Relaxed structures: V

The amount of Co in V was varied, by putting it in place of one V atom in cells of 32, 16 and 8 atoms. In each cell the atoms and the lattice relaxed.

V (Im-3m), relaxed in revTPSS (VASP):
{"group": "Im-3m", "cell": {"a": 2.966}, "sites": [["V", "2a", 0, 0, 0]]}

Co substituting for V in V (Im-3m), 3.12% Co, relaxed in r2SCAN (our DFT code):
{"group": "Fm-3m", "cell": {"a": 11.886}, "sites": [["Co", "4a", 0, 0, 0], ["V", "4b", 0, 0, 0.5], ["V", "8c", 0.25, 0.25, 0.25], ["V", "24d", 0, 0.25, 0.25], ["V", "24e", 0, 0, 0.2514], ["V", "32f", 0.1239, 0.1239, 0.1239], ["V", "32f", 0.1254, 0.1254, 0.3746]]}

Co substituting for V in V (Im-3m), 3.12% Co, relaxed in PBEsol (our DFT code):
{"group": "Fm-3m", "cell": {"a": 11.797}, "sites": [["Co", "4a", 0, 0, 0], ["V", "4b", 0, 0, 0.5], ["V", "8c", 0.25, 0.25, 0.25], ["V", "24d", 0, 0.25, 0.25], ["V", "24e", 0, 0, 0.2509], ["V", "32f", 0.124, 0.124, 0.124], ["V", "32f", 0.1254, 0.1254, 0.3746]]}

Co substituting for V in V (Im-3m), 3.12% Co, relaxed in HSE06 (our DFT code):
{"group": "Fm-3m", "cell": {"a": 11.819}, "sites": [["Co", "4a", 0, 0, 0], ["V", "4b", 0, 0, 0.5], ["V", "8c", 0.25, 0.25, 0.25], ["V", "24d", 0, 0.25, 0.25], ["V", "24e", 0, 0, 0.254], ["V", "32f", 0.124, 0.124, 0.124], ["V", "32f", 0.1253, 0.1253, 0.3747]]}

Co substituting for V in V (Im-3m), 3.12% Co, relaxed in HISS (our DFT code):
{"group": "Fm-3m", "cell": {"a": 11.777}, "sites": [["Co", "4a", 0, 0, 0], ["V", "4b", 0, 0, 0.5], ["V", "8c", 0.25, 0.25, 0.25], ["V", "24d", 0, 0.25, 0.25], ["V", "24e", 0, 0, 0.2573], ["V", "32f", 0.1237, 0.1237, 0.1237], ["V", "32f", 0.1254, 0.1254, 0.3746]]}

Co substituting for V in V (Im-3m), 6.25% Co, relaxed in r2SCAN (our DFT code):
{"group": "Pm-3m", "cell": {"a": 5.919}, "sites": [["Co", "1a", 0, 0, 0], ["V", "1b", 0.5, 0.5, 0.5], ["V", "3c", 0, 0.5, 0.5], ["V", "3d", 0, 0, 0.5], ["V", "8g", 0.2482, 0.2482, 0.2482]]}

Co substituting for V in V (Im-3m), 6.25% Co, relaxed in PBEsol (our DFT code):
{"group": "Pm-3m", "cell": {"a": 5.875}, "sites": [["Co", "1a", 0, 0, 0], ["V", "1b", 0.5, 0.5, 0.5], ["V", "3c", 0, 0.5, 0.5], ["V", "3d", 0, 0, 0.5], ["V", "8g", 0.2486, 0.2486, 0.2486]]}

Co substituting for V in V (Im-3m), 6.25% Co, relaxed in HSE06 (our DFT code):
{"group": "Pm-3m", "cell": {"a": 5.885}, "sites": [["Co", "1a", 0, 0, 0], ["V", "1b", 0.5, 0.5, 0.5], ["V", "3c", 0, 0.5, 0.5], ["V", "3d", 0, 0, 0.5], ["V", "8g", 0.2477, 0.2477, 0.2477]]}

Co substituting for V in V (Im-3m), 6.25% Co, relaxed in HISS (our DFT code):
{"group": "Pm-3m", "cell": {"a": 5.864}, "sites": [["Co", "1a", 0, 0, 0], ["V", "1b", 0.5, 0.5, 0.5], ["V", "3c", 0, 0.5, 0.5], ["V", "3d", 0, 0, 0.5], ["V", "8g", 0.2468, 0.2468, 0.2468]]}

Co substituting for V in V (Im-3m), 12.5% Co, relaxed in r2SCAN (our DFT code):
{"group": "Im-3m", "cell": {"a": 5.876}, "sites": [["Co", "2a", 0, 0, 0], ["V", "6b", 0, 0, 0.5], ["V", "8c", 0.25, 0.25, 0.25]]}

Co substituting for V in V (Im-3m), 12.5% Co, relaxed in PBEsol (our DFT code):
{"group": "Im-3m", "cell": {"a": 5.835}, "sites": [["Co", "2a", 0, 0, 0], ["V", "6b", 0, 0, 0.5], ["V", "8c", 0.25, 0.25, 0.25]]}

Co substituting for V in V (Im-3m), 12.5% Co, relaxed in LDA (GPAW):
{"group": "Im-3m", "cell": {"a": 5.782}, "sites": [["Co", "2a", 0, 0, 0], ["V", "6b", 0, 0, 0.5], ["V", "8c", 0.25, 0.25, 0.25]]}

Co substituting for V in V (Im-3m), 12.5% Co, relaxed in revTPSS (VASP):
{"group": "Im-3m", "cell": {"a": 5.849}, "sites": [["Co", "2a", 0, 0, 0], ["V", "6b", 0, 0, 0.5], ["V", "8c", 0.25, 0.25, 0.25]]}

Co substituting for V in V (Im-3m), 12.5% Co, relaxed in HSE06 (our DFT code):
{"group": "Im-3m", "cell": {"a": 5.844}, "sites": [["Co", "2a", 0, 0, 0], ["V", "6b", 0, 0, 0.5], ["V", "8c", 0.25, 0.25, 0.25]]}

Co substituting for V in V (Im-3m), 12.5% Co, relaxed in HISS (our DFT code):
{"group": "Im-3m", "cell": {"a": 5.824}, "sites": [["Co", "2a", 0, 0, 0], ["V", "6b", 0, 0, 0.5], ["V", "8c", 0.25, 0.25, 0.25]]}
